Relaxed structures: Rb2LaBiS4

In Rb2LaBiS4 at 1 GPa, every S atom was replaced by Se or Te. Each began in the structure of Rb2LaBiS4, and the atoms and the lattice relaxed at 1 GPa within its symmetry.

Rb2LaBiS4 (P2/m), at 1 GPa, relaxed in r2SCAN (VASP):
{"group": "P2/m", "cell": {"a": 7.283, "b": 4.212, "c": 7.984, "beta": 107.71}, "sites": [["Bi", "1g", 0.5, 0, 0.5], ["La", "1f", 0, 0.5, 0.5], ["Rb", "1a", 0, 0, 0], ["Rb", "1e", 0.5, 0.5, 0], ["S", "2m", 0.2379, 0, 0.7024], ["S", "2n", 0.2693, 0.5, 0.2976]]}

Rb2LaBiSe4 (P2/m), at 1 GPa, relaxed in r2SCAN (VASP):
{"group": "P2/m", "cell": {"a": 7.54, "b": 4.36, "c": 8.282, "beta": 107.7}, "sites": [["Bi", "1g", 0.5, 0, 0.5], ["La", "1f", 0, 0.5, 0.5], ["Rb", "1a", 0, 0, 0], ["Rb", "1e", 0.5, 0.5, 0], ["Se", "2m", 0.2391, 0, 0.7061], ["Se", "2n", 0.2686, 0.5, 0.2946]]}

Rb2LaBiSe4 (P2/m), at 1 GPa, relaxed in PBEsol (VASP):
{"group": "P2/m", "cell": {"a": 7.461, "b": 4.313, "c": 8.184, "beta": 107.72}, "sites": [["Bi", "1g", 0.5, 0, 0.5], ["La", "1f", 0, 0.5, 0.5], ["Rb", "1a", 0, 0, 0], ["Rb", "1e", 0.5, 0.5, 0], ["Se", "2m", 0.2387, 0, 0.7068], ["Se", "2n", 0.2676, 0.5, 0.2934]]}

Rb2LaBiTe4 (P2/m), at 1 GPa, relaxed in r2SCAN (VASP):
{"group": "P2/m", "cell": {"a": 8.025, "b": 4.628, "c": 8.824, "beta": 107.65}, "sites": [["Bi", "1g", 0.5, 0, 0.5], ["La", "1f", 0, 0.5, 0.5], ["Rb", "1a", 0, 0, 0], ["Rb", "1e", 0.5, 0.5, 0], ["Te", "2m", 0.242, 0, 0.71], ["Te", "2n", 0.2697, 0.5, 0.2926]]}

Rb2LaBiTe4 (P2/m), at 1 GPa, relaxed in PBEsol (VASP):
{"group": "P2/m", "cell": {"a": 7.915, "b": 4.562, "c": 8.716, "beta": 107.62}, "sites": [["Bi", "1g", 0.5, 0, 0.5], ["La", "1f", 0, 0.5, 0.5], ["Rb", "1a", 0, 0, 0], ["Rb", "1e", 0.5, 0.5, 0], ["Te", "2m", 0.2418, 0, 0.7107], ["Te", "2n", 0.2688, 0.5, 0.2916]]}
